Relaxed structures: CdS

A uniaxial stress strained CdS along [111]. Positive strain is tensile. The atoms and the rest of the lattice relaxed, so that the only stress is the imposed one.

CdS (F-43m), -1.5% uniaxial strain along [111], relaxed in r2SCAN (VASP):
{"group": "R3m", "cell": {"a": 4.18, "c": 10.038}, "sites": [["Cd", "3a", 0, 0, 0.0015], ["S", "3a", 0, 0, 0.7485]]}

CdS (F-43m), -1.5% uniaxial strain along [111], relaxed in PBEsol (Quantum ESPRESSO):
{"group": "R3m", "cell": {"a": 4.145, "c": 9.954}, "sites": [["Cd", "3a", 0, 0, 0.0015], ["S", "3a", 0, 0, 0.7485]]}

CdS (F-43m), -1.5% uniaxial strain along [111], relaxed in vdW-DF2 (VASP):
{"group": "R3m", "cell": {"a": 4.314, "c": 10.362}, "sites": [["Cd", "3a", 0, 0, 0.0014], ["S", "3a", 0, 0, 0.7486]]}

CdS (F-43m), -0.75% uniaxial strain along [111], relaxed in r2SCAN (VASP):
{"group": "R3m", "cell": {"a": 4.17, "c": 10.114}, "sites": [["Cd", "3a", 0, 0, 0.9993], ["S", "3a", 0, 0, 0.2507]]}

CdS (F-43m), -0.75% uniaxial strain along [111], relaxed in PBEsol (Quantum ESPRESSO):
{"group": "R3m", "cell": {"a": 4.135, "c": 10.029}, "sites": [["Cd", "3a", 0, 0, 0.9993], ["S", "3a", 0, 0, 0.2507]]}

CdS (F-43m), -0.75% uniaxial strain along [111], relaxed in vdW-DF2 (VASP):
{"group": "R3m", "cell": {"a": 4.304, "c": 10.441}, "sites": [["Cd", "3a", 0, 0, 0.9993], ["S", "3a", 0, 0, 0.2507]]}

CdS (F-43m), +0.75% uniaxial strain along [111], relaxed in r2SCAN (VASP):
{"group": "R3m", "cell": {"a": 4.15, "c": 10.267}, "sites": [["Cd", "3a", 0, 0, 0.0007], ["S", "3a", 0, 0, 0.2493]]}

CdS (F-43m), +0.75% uniaxial strain along [111], relaxed in PBEsol (Quantum ESPRESSO):
{"group": "R3m", "cell": {"a": 4.116, "c": 10.181}, "sites": [["Cd", "3a", 0, 0, 0.9993], ["S", "3a", 0, 0, 0.7507]]}

CdS (F-43m), +0.75% uniaxial strain along [111], relaxed in vdW-DF2 (VASP):
{"group": "R3m", "cell": {"a": 4.285, "c": 10.599}, "sites": [["Cd", "3a", 0, 0, 0.9993], ["S", "3a", 0, 0, 0.7507]]}

CdS (F-43m), +1.5% uniaxial strain along [111], relaxed in r2SCAN (VASP):
{"group": "R3m", "cell": {"a": 4.141, "c": 10.344}, "sites": [["Cd", "3a", 0, 0, 0.9986], ["S", "3a", 0, 0, 0.7514]]}

CdS (F-43m), +1.5% uniaxial strain along [111], relaxed in PBEsol (Quantum ESPRESSO):
{"group": "R3m", "cell": {"a": 4.106, "c": 10.257}, "sites": [["Cd", "3a", 0, 0, 0.9986], ["S", "3a", 0, 0, 0.7514]]}

CdS (F-43m), +1.5% uniaxial strain along [111], relaxed in vdW-DF2 (VASP):
{"group": "R3m", "cell": {"a": 4.276, "c": 10.678}, "sites": [["Cd", "3a", 0, 0, 0.9987], ["S", "3a", 0, 0, 0.7513]]}

CdS (F-43m), +1.5% uniaxial strain along [111], other dimensions held, relaxed in r2SCAN (VASP):
{"group": "R3m", "cell": {"a": 4.16, "c": 10.344}, "sites": [["Cd", "3a", 0, 0, 0.9989], ["S", "3a", 0, 0, 0.7511]]}

CdS (F-43m), +1.5% uniaxial strain along [111], other dimensions held, relaxed in PBEsol (Quantum ESPRESSO):
{"group": "R3m", "cell": {"a": 4.125, "c": 10.257}, "sites": [["Cd", "3a", 0, 0, 0.0011], ["S", "3a", 0, 0, 0.2489]]}

CdS (F-43m), +1.5% uniaxial strain along [111], other dimensions held, relaxed in vdW-DF2 (VASP):
{"group": "R3m", "cell": {"a": 4.295, "c": 10.678}, "sites": [["Cd", "3a", 0, 0, 0.001], ["S", "3a", 0, 0, 0.249]]}
